Ga7N2As5 (R3m)

This crystal was built from In7P2As5 (R3m; itself made from InAs by substitution) by replacing In by Ga, then replacing P by N.

How was it computed?
We optimised the atoms and lattice with plane-wave PBE in VASP, keeping the symmetry. For comparison we relaxed it with the machine-learned potential SevenNet-l3i5.

Computing times, on virtual CPUs of a shared server
Method | k-points | One run
PBE (VASP) | 9×9×9 | 3.9 min on 12 CPUs
SevenNet-l3i5 | n/a | under 1 s on 1 CPU
One run is the wall time to compute the 14-atom cell from scratch, at fixed geometry with those k-points, plus any analysis of its bands, orbitals and charges, which differs between methods.

A machine-learned potential finds that this structure, once disturbed, distorts and gains at least 55 meV per atom. The density of states is a broadened average over interpolated bands, and can be 20% or more from the value at the Fermi level itself.

Where are the atoms?
data_Ga7N2As5
_symmetry_space_group_name_H-M 'R3m'
_symmetry_Int_Tables_number 160
_cell_length_a 3.852
_cell_length_b 3.852
_cell_length_c 66.178
_cell_angle_alpha 90
_cell_angle_beta 90
_cell_angle_gamma 120
loop_
_atom_site_label
_atom_site_fract_x
_atom_site_fract_y
_atom_site_fract_z
N1 0 0 0.0016
N2 0 0 0.1425
As1 0 0 0.2896
As2 0 0 0.5716
As3 0 0 0.8536
As4 0 0 0.4305
As5 0 0 0.7126
Ga1 0 0 0.3272
Ga2 0 0 0.609
Ga3 0 0 0.8907
Ga4 0 0 0.1721
Ga5 0 0 0.4681
Ga6 0 0 0.7498
Ga7 0 0 0.0312

What is known of its stability?
At 0 K, SevenNet-l3i5 finds it unstable, with imaginary vibration in a supercell of 56 atoms (down to 32i cm⁻¹).

What does the calculation predict?
Method | Formation energy (eV/atom) | Volume per atom (Å³) | Bulk modulus (GPa) | Density of states within 0.4 eV of E_F (states/eV per atom)
PBE | −0.123 | 20.25 | n/a | 0.09
SevenNet-l3i5 | −0.144 | 20.03 | 66 | n/a

It has no band gap in PBE.